Relaxed structures: Ag

A uniaxial stress strained pure Ag along [0001]. Positive strain is tensile. The atoms and the rest of the lattice relaxed, so that the only stress is the imposed one.

Ag (P63/mmc), relaxed in revTPSS (VASP) (doubtful: the k-mesh, or the interpolation on it, may be too coarse):
{"group": "P6_3/mmc", "cell": {"a": 2.857, "c": 9.438}, "sites": [["Ag", "2a", 0, 0, 0], ["Ag", "2c", "1/3", "2/3", 0.25]]}

Ag (P63/mmc), -1% uniaxial strain along [0001], relaxed in r2SCAN (VASP) (doubtful: the k-mesh, or the interpolation on it, may be too coarse):
{"group": "P6_3/mmc", "cell": {"a": 2.899, "c": 9.476}, "sites": [["Ag", "2a", 0, 0, 0], ["Ag", "2c", "1/3", "2/3", 0.25]]}

Ag (P63/mmc), -1% uniaxial strain along [0001], relaxed in PBEsol (ABINIT) (doubtful: the k-mesh, or the interpolation on it, may be too coarse):
{"group": "P6_3/mmc", "cell": {"a": 2.863, "c": 9.356}, "sites": [["Ag", "2a", 0, 0, 0], ["Ag", "2c", "1/3", "2/3", 0.25]]}

Ag (P63/mmc), -1% uniaxial strain along [0001], relaxed in mBEEF (VASP) (doubtful: the k-mesh, or the interpolation on it, may be too coarse):
{"group": "P6_3/mmc", "cell": {"a": 2.904, "c": 9.54}, "sites": [["Ag", "2a", 0, 0, 0], ["Ag", "2c", "1/3", "2/3", 0.25]]}

Ag (P63/mmc), -1% uniaxial strain along [0001], relaxed in revTPSS (VASP) (doubtful: the k-mesh, or the interpolation on it, may be too coarse):
{"group": "P6_3/mmc", "cell": {"a": 2.864, "c": 9.343}, "sites": [["Ag", "2a", 0, 0, 0], ["Ag", "2c", "1/3", "2/3", 0.25]]}

Ag (P63/mmc), -2% uniaxial strain along [0001], relaxed in r2SCAN (VASP) (doubtful: the k-mesh, or the interpolation on it, may be too coarse):
{"group": "P6_3/mmc", "cell": {"a": 2.911, "c": 9.381}, "sites": [["Ag", "2a", 0, 0, 0], ["Ag", "2c", "1/3", "2/3", 0.25]]}

Ag (P63/mmc), -2% uniaxial strain along [0001], relaxed in PBEsol (ABINIT) (doubtful: the k-mesh, or the interpolation on it, may be too coarse):
{"group": "P6_3/mmc", "cell": {"a": 2.873, "c": 9.261}, "sites": [["Ag", "2a", 0, 0, 0], ["Ag", "2c", "1/3", "2/3", 0.25]]}

Ag (P63/mmc), -2% uniaxial strain along [0001], relaxed in mBEEF (VASP) (doubtful: the k-mesh, or the interpolation on it, may be too coarse):
{"group": "P6_3/mmc", "cell": {"a": 2.913, "c": 9.444}, "sites": [["Ag", "2a", 0, 0, 0], ["Ag", "2c", "1/3", "2/3", 0.25]]}

Ag (P63/mmc), -2% uniaxial strain along [0001], relaxed in revTPSS (VASP) (doubtful: the k-mesh, or the interpolation on it, may be too coarse):
{"group": "P6_3/mmc", "cell": {"a": 2.874, "c": 9.249}, "sites": [["Ag", "2a", 0, 0, 0], ["Ag", "2c", "1/3", "2/3", 0.25]]}

Ag (P63/mmc), -3% uniaxial strain along [0001], relaxed in r2SCAN (VASP) (doubtful: the k-mesh, or the interpolation on it, may be too coarse):
{"group": "P6_3/mmc", "cell": {"a": 2.924, "c": 9.285}, "sites": [["Ag", "2a", 0, 0, 0], ["Ag", "2c", "1/3", "2/3", 0.25]]}

Ag (P63/mmc), -3% uniaxial strain along [0001], relaxed in PBEsol (ABINIT) (doubtful: the k-mesh, or the interpolation on it, may be too coarse):
{"group": "P6_3/mmc", "cell": {"a": 2.887, "c": 9.167}, "sites": [["Ag", "2a", 0, 0, 0], ["Ag", "2c", "1/3", "2/3", 0.25]]}

Ag (P63/mmc), -3% uniaxial strain along [0001], relaxed in mBEEF (VASP) (doubtful: the k-mesh, or the interpolation on it, may be too coarse):
{"group": "P6_3/mmc", "cell": {"a": 2.927, "c": 9.348}, "sites": [["Ag", "2a", 0, 0, 0], ["Ag", "2c", "1/3", "2/3", 0.25]]}

Ag (P63/mmc), -3% uniaxial strain along [0001], relaxed in revTPSS (VASP) (doubtful: the k-mesh, or the interpolation on it, may be too coarse):
{"group": "P6_3/mmc", "cell": {"a": 2.886, "c": 9.155}, "sites": [["Ag", "2a", 0, 0, 0], ["Ag", "2c", "1/3", "2/3", 0.25]]}

Ag (P63/mmc), -3% uniaxial strain along [0001], other dimensions held, relaxed in r2SCAN (VASP) (doubtful: the k-mesh, or the interpolation on it, may be too coarse):
{"group": "P6_3/mmc", "cell": {"a": 2.891, "c": 9.285}, "sites": [["Ag", "2a", 0, 0, 0], ["Ag", "2c", "1/3", "2/3", 0.25]]}

Ag (P63/mmc), -3% uniaxial strain along [0001], other dimensions held, relaxed in PBEsol (ABINIT) (doubtful: the k-mesh, or the interpolation on it, may be too coarse):
{"group": "P6_3/mmc", "cell": {"a": 2.855, "c": 9.167}, "sites": [["Ag", "2a", 0, 0, 0], ["Ag", "2c", "1/3", "2/3", 0.25]]}

Ag (P63/mmc), -3% uniaxial strain along [0001], other dimensions held, relaxed in mBEEF (VASP) (doubtful: the k-mesh, or the interpolation on it, may be too coarse):
{"group": "P6_3/mmc", "cell": {"a": 2.895, "c": 9.348}, "sites": [["Ag", "2a", 0, 0, 0], ["Ag", "2c", "1/3", "2/3", 0.25]]}

Ag (P63/mmc), -3% uniaxial strain along [0001], other dimensions held, relaxed in revTPSS (VASP) (doubtful: the k-mesh, or the interpolation on it, may be too coarse):
{"group": "P6_3/mmc", "cell": {"a": 2.857, "c": 9.155}, "sites": [["Ag", "2a", 0, 0, 0], ["Ag", "2c", "1/3", "2/3", 0.25]]}
